TiTaIr2 (Pm)

This crystal was derived from ZrTaIr2 (Pm) by replacing Zr by Ti.

r2SCAN: meta-GGA DFT, gave the structure
HSE06: hybrid DFT, relaxed for itself

Computing times, on virtual CPUs of a shared AMD EPYC server
Method | k-points | One run
r2SCAN | 12×8×7 | 58 s on 1 CPU
r2SCAN+SOC | 12×8×7 | 88 s on 2 CPUs
HSE06 | 10×7×6 | 99 s on 2 CPUs
PBEsol+DMFT (w2dynamics) | 12×8×8 | not given
One run is the wall time to compute the 4-atom cell from scratch, at fixed geometry with those k-points, plus any analysis of its bands, orbitals and charges, which differs between methods. DMFT's k-points and times are for primitive cells, which can have fewer atoms, and one run covers its bands and all the iterations of its loop.

The plasma energy is the unscreened one, from the bands' slopes on the Fermi surface, which was sampled on a fine grid of its own, and not on the k-mesh. It is not the plasmon's energy, which is shifted by transitions between bands. Among metals that have been measured, Drude fits to optical data mostly come within 10% of such values for simple and noble metals. They are up to about 40% lower for transition metals and their compounds, and lower still for strongly correlated ones. The mean over directions is a root mean square. Spin-orbit coupling can matter with Ir and Ta: in tests on metals with 5d elements, it lowered the plasma energy by 5% typically and 17% at most. The resistivity is only the part that phonons cause in a perfect, ordered crystal, by the Boltzmann equation with harmonic phonons and no thermal expansion. In tests, half of 74 compounds measured 1.1 to 2 times r2SCAN's value, or 1.2 to 2.1 times PBEsol's, in part from their defects. A quarter measured more, carbides often several times as much, and a few about a third less than was computed. Spin-orbit coupling is left out, and can matter with Ir or Ta: in tests with Ta, W, Re, Ir and Pt, leaving it out put the resistivity 4 to 36% low. The mean over directions is the inverse of the mean conductivity, and is near a polycrystal's value. HSE06 tends to make a metal's bands too wide and its moments too large, so a GGA is often nearer to measurement.

Property | Method and value
Formation energy (eV/atom) | r2SCAN gives −0.780, HSE06 gives −0.876
Volume per atom (Å³) | r2SCAN gives 15.70, HSE06 gives 15.69
Resistivity from phonons at 300 K (mean over directions), in μΩ cm | r2SCAN gives 34.5
Drude plasma energy (mean over directions), in eV | r2SCAN gives 4.24

It has no band gap in r2SCAN, and the states at the Fermi level are mainly Ti d, Ta d and Ir d. It has none in HSE06 either. Dynamical mean-field theory (PBEsol+DMFT in w2dynamics; U = 3.7 eV and J = 0.57 eV on Ti d) describes the paramagnet at 600 K. Such results depend on U and J. The paramagnet is a Fermi liquid. It has a mass enhancement of 1.1 and no large unscreened d moment.

At 0 K, r2SCAN finds no imaginary vibration in a supercell of 96 atoms. The machine-learned potential SevenNet-l3i5 relaxes the crystal into a higher symmetry, or very nearly so.

Monoclinic, Pm (No. 6), with a = 2.893 Å, b = 4.465 Å, c = 4.904 Å, β = 97.4°
Ti 1a (0.066, 0, 0.004)
Ta 1b (0.231, 1/2, 0.595)
Ir 1a (0.703, 0, 0.469), 1b (0.610, 1/2, 0.098)